Orthorhombic Ca3Ga2Ge2 from first principles

The starting structure is a calculated one from the Alexandria database (agm002140989).

How was it computed?
r2SCAN: meta-GGA DFT (our DFT code), gave the structure
PBEsol: plane-wave DFT (our DFT code), relaxed for itself
MACE-MPA-0: machine-learned potential, relaxed for itself

Computing times, on virtual CPUs of a shared AMD EPYC server
Method | k-points | One run
r2SCAN (our DFT code) | 10×10×10 | 2.9 min on 1 CPU
r2SCAN (GPAW) | 10×10×10 | not given
PBEsol (our DFT code) | 10×10×10 | 1.8 min on 1 CPU
r2SCAN+SOC (our DFT code) | 10×10×10 | 1.8 min on 6 CPUs
HSE06 (our DFT code) | 10×10×10 | 65 s on 16 CPUs
MACE-MPA-0 | n/a | under 1 s on 1 CPU
One run is the wall time to compute the 7-atom cell from scratch, at fixed geometry with those k-points, plus any analysis of its bands, orbitals and charges, which differs between methods.

The density of states is a broadened average over interpolated bands, and can be 20% or more from the value at the Fermi level itself.

Where are the atoms?
The crystal is orthorhombic (Immm). Its primitive cell in extended XYZ format, in Å:
7
Lattice="4.0767 0 0 0 4.5143 0 2.0384 2.2572 9.1182" pbc="T T T"
Ca 0 0 0
Ca 2.038 4.514 3.351
Ca 4.077 2.257 5.768
Ga 4.077 4.514 7.914
Ga 2.038 2.257 1.204
Ge 2.038 4.514 6.48
Ge 4.077 2.257 2.638

What does the calculation predict?
Formation energy (eV/atom): r2SCAN gives −0.706, PBEsol gives −0.641, MACE-MPA-0 gives −0.610
Volume per atom (Å³): r2SCAN gives 23.97, PBEsol gives 23.41, MACE-MPA-0 gives 24.28
Bulk modulus (GPa): PBEsol gives 52, MACE-MPA-0 gives 46
Density of states at E_F (states/eV per atom): r2SCAN gives 0.24, PBEsol gives 0.26
Shear modulus (GPa): PBEsol gives 38, MACE-MPA-0 gives 32
Debye temperature from elasticity (K): PBEsol gives 349, MACE-MPA-0 gives 321
Highest phonon at Γ (cm⁻¹): PBEsol gives 274, MACE-MPA-0 gives 236

It has no band gap in r2SCAN, and the states at the Fermi level are mainly Ga p and Ca d. It has none in HSE06 either.

What is known of its stability?
At 0 K, PBEsol finds no imaginary vibration at the zone centre.